Relaxed structures: TiPtS3Se

In TiPtS3Se, a fraction x of the Se atoms was replaced by Te. Every composition used one cell of 12 atoms with 2 of these sites, and the atoms and the lattice relaxed.

TiPtS3Se (Cm), relaxed in r2SCAN+D3(BJ) (our DFT code):
{"group": "Cm", "cell": {"a": 12.622, "b": 3.496, "c": 5.859, "beta": 114.16}, "sites": [["Pt", "2a", 0.0044, 0, 0.9808], ["S", "2a", 0.1078, 0, 0.4249], ["S", "2a", 0.135, 0.5, 0.9563], ["S", "2a", 0.3706, 0.5, 0.5441], ["Se", "2a", 0.382, 0, 0.0484], ["Ti", "2a", 0.0003, 0.5, 0.5455]]}

TiPtS3Se (Cm), relaxed in rVV10 (our DFT code):
{"group": "Cm", "cell": {"a": 12.637, "b": 3.553, "c": 5.962, "beta": 114.63}, "sites": [["Pt", "2a", 0.4955, 0.5, 0.0193], ["S", "2a", 0.1313, 0, 0.4595], ["S", "2a", 0.3617, 0, 0.0437], ["S", "2a", 0.3911, 0.5, 0.5724], ["Se", "2a", 0.121, 0.5, 0.9525], ["Ti", "2a", 0.4996, 0, 0.4526]]}

TiPtS3Se (started in Cm), relaxed in vdW-DF3-opt1 (Quantum ESPRESSO):
12
Lattice="-3.5799 -1.7445 -5.08 -6.5527 1.7453 -0.075 2.9722 3.4894 -5.0051" pbc="T T T"
S -2.658 1.745 -9.055
Ti -2.228 0 -7.331
Ti -2.228 3.489 -7.331
S -4.455 0 -6.714
S -4.455 3.49 -6.714
S -1.249 1.745 -6.021
Pt -3.553 1.745 -5.245
S -5.63 1.745 -4.049
Se -2.879 0.001 -3.622
Se -2.88 3.49 -3.622
S -4.222 1.745 -1.016
Pt -6.525 1.745 -0.24

TiPtS3Se (started in Cm), relaxed in r2SCAN+D3(BJ)-ATM (our DFT code):
12
Lattice="-3.7087 -1.7493 -5.1807 -6.703 1.7504 -0.1364 2.9937 3.4994 -5.0445" pbc="T T T"
S -2.77 1.75 -9.197
Ti -2.351 0 -7.478
Ti -2.352 3.5 -7.478
S -4.558 0 -6.793
S -4.559 3.5 -6.793
S -1.404 1.75 -6.146
Pt -3.683 1.75 -5.321
S -5.764 1.75 -4.153
Se -2.995 0.001 -3.717
Se -2.996 3.5 -3.717
S -4.398 1.75 -1.101
Pt -6.677 1.75 -0.277

Ti2Pt2S6TeSe (P1), relaxed in rVV10 (our DFT code):
12
Lattice="-3.6372 -1.7833 -5.2876 -6.6707 1.7978 -0.0731 3.0262 3.5836 -5.2203" pbc="T T T"
S -2.681 1.808 -9.412
Ti -2.283 0.013 -7.679
Ti -2.336 3.586 -7.637
S -4.568 3.58 -7.015
S -4.496 0.015 -6.934
S -1.326 1.807 -6.334
Pt -3.617 1.819 -5.448
S -5.706 1.787 -4.191
Se -2.921 3.594 -3.801
Te -2.747 0.007 -3.68
S -4.359 1.794 -1.121
Pt -6.651 1.778 -0.234

Ti2Pt2S6TeSe (P1), relaxed in vdW-DF3-opt1 (Quantum ESPRESSO):
12
Lattice="-3.5967 -1.752 -5.1646 -6.5792 1.7654 -0.0826 2.9758 3.5199 -5.0875" pbc="T T T"
S -2.659 1.777 -9.193
Ti -2.256 0.012 -7.474
Ti -2.306 3.522 -7.438
S -4.533 3.515 -6.863
S -4.464 0.015 -6.789
S -1.291 1.775 -6.152
Pt -3.574 1.787 -5.346
S -5.633 1.753 -4.102
Se -2.916 3.532 -3.721
Te -2.732 0.004 -3.592
S -4.275 1.762 -1.071
Pt -6.56 1.745 -0.268

Ti2Pt2S6TeSe (P1), relaxed in r2SCAN+D3(BJ)-ATM (our DFT code):
12
Lattice="-3.7332 -1.7573 -5.2738 -6.7335 1.7692 -0.15 2.9941 3.5281 -5.1285" pbc="T T T"
S -2.781 1.779 -9.344
Ti -2.392 0.009 -7.638
Ti -2.444 3.531 -7.59
S -4.574 0.012 -6.872
S -4.646 3.525 -6.947
S -1.456 1.777 -6.289
Pt -3.71 1.79 -5.426
S -5.775 1.758 -4.214
Se -3.032 3.537 -3.821
Te -2.86 0.006 -3.701
S -4.456 1.766 -1.166
Pt -6.711 1.749 -0.304

TiPtS3Te (Cm), relaxed in r2SCAN+D3(BJ) (our DFT code):
{"group": "Cm", "cell": {"a": 12.941, "b": 3.554, "c": 5.998, "beta": 115.3}, "sites": [["Pt", "2a", 0.0056, 0, 0.9789], ["S", "2a", 0.1033, 0, 0.4211], ["S", "2a", 0.1375, 0.5, 0.9624], ["S", "2a", 0.3784, 0.5, 0.5471], ["Te", "2a", 0.3693, 0, 0.0334], ["Ti", "2a", 0.0061, 0.5, 0.5571]]}

TiPtS3Te (started in Cm), relaxed in rVV10 (our DFT code):
12
Lattice="-3.6569 -1.8072 -5.3821 -6.6835 1.8057 -0.0844 3.0274 3.6131 -5.2974" pbc="T T T"
S -2.681 1.806 -9.55
Ti -2.364 -0.001 -7.784
Ti -2.363 3.612 -7.784
S -4.576 -0.001 -7.09
S -4.576 3.612 -7.09
S -1.37 1.806 -6.478
Pt -3.636 1.806 -5.556
S -5.708 1.806 -4.252
Te -2.772 -0.001 -3.78
Te -2.771 3.612 -3.78
S -4.397 1.805 -1.18
Pt -6.663 1.806 -0.258
